Relaxed structures: Hf2ZrS2Se4

In a sheet of Hf2ZrS2Se4, one Hf atom in 6 (next to 1 S and 5 Se) was replaced by Sc or Nb. All runs used one cell of 27 atoms, in which the atoms and the in-plane lattice relaxed.

Sc substituting for Hf (next to 1 S and 5 Se) in a sheet of Hf2ZrS2Se4, 1 in 6, relaxed in PBE:
27
Lattice="8.4981 7.3026 0 -10.6033 3.6216 0 0 0 16.2724" pbc="T T F"
Se -1.44 1.602 6.526
Se -4.96 2.799 6.512
Se -2.11 5.258 6.521
Se -5.67 6.482 6.512
Se 4.256 6.485 6.517
Se -2.846 8.902 6.526
S -8.471 4.033 6.711
S 1.439 4.05 6.718
S 0.736 7.699 6.718
Hf -7.045 2.438 8.133
Zr -10.567 3.629 8.121
Zr -0.688 3.652 8.101
Hf -7.74 6.043 8.133
Hf 2.129 6.075 8.103
Zr -1.387 7.278 8.101
Hf -3.581 1.222 8.165
Sc -4.27 4.842 8.151
Hf 5.628 4.837 8.165
S -6.392 4.433 9.544
S 3.533 4.465 9.543
S 2.834 8.092 9.543
Se -2.807 3.214 9.731
Se -3.517 6.898 9.731
Se 6.368 6.892 9.731
Se 0.731 2.031 9.755
Se 0.037 5.672 9.755
Se -0.672 9.31 9.755

Nb substituting for Hf (next to 1 S and 5 Se) in a sheet of Hf2ZrS2Se4, 1 in 6, spin-polarized, relaxed in PBE:
27
Lattice="8.4126 7.2845 0 -10.5171 3.6366 0 0 0 16.2724" pbc="T T F"
Se -1.411 1.627 6.525
Se -4.906 2.872 6.507
Se -2.16 5.247 6.538
Se -5.592 6.432 6.507
Se 4.196 6.472 6.5
Se -2.81 8.886 6.525
S -8.386 4.047 6.715
S 1.415 4.045 6.721
S 0.712 7.691 6.721
Hf -6.996 2.436 8.133
Zr -10.493 3.641 8.127
Zr -0.689 3.649 8.134
Nb -4.225 4.849 8.136
Hf 5.58 4.836 8.126
Hf -7.695 6.06 8.133
Hf 2.099 6.068 8.125
Zr -1.388 7.277 8.134
Hf 4.873 8.505 8.126
S 3.513 4.447 9.54
S -6.265 4.456 9.535
S 2.809 8.098 9.54
Se -2.867 3.264 9.724
Se -3.553 6.826 9.724
Se 6.278 6.873 9.721
Se 0.732 2.029 9.767
Se 0.024 5.668 9.775
Se -0.671 9.31 9.767
